Crystal record: CaAu2Se4 (I41/a)

CaAu2Se4 was derived from SrAu2O4 (I41/a) by replacing O by Se, then replacing Sr by Ca.

LDA: plane-wave DFT (Quantum ESPRESSO), gave the structure
MACE-MPA-0: machine-learned potential, relaxed for itself

Computing times, on virtual CPUs of a shared server
Method | k-points | One run
LDA (Quantum ESPRESSO) | 4×4×4 | 2.9 min on 4 CPUs
MACE-MPA-0 | n/a | under 1 s on 1 CPU
One run is the wall time to compute the 14-atom cell from scratch, at fixed geometry with those k-points, plus any analysis of its bands, orbitals and charges, which differs between methods.

Tetragonal, I41/a (No. 88, origin choice 1), with a = 7.151 Å, c = 12.378 Å
Se 16f (0.197, 0.352, 0.0532)
Ca 4a (0, 0, 0)
Au 8d (1/4, 0, 0.3750)

Ca has 8 Se at 2.96 to 3.01 Å; Au has 4 Se at 2.45 to 2.47 Å.

Property | LDA | MACE-MPA-0
Band gap (eV) | 0.24 | n/a
Formation energy (eV/atom) | −0.613 | −0.565
Volume per atom (Å³) | 22.60 | 25.43
Bulk modulus (GPa) | n/a | 44

At 0 K, MACE-MPA-0 finds no imaginary vibration at the zone centre.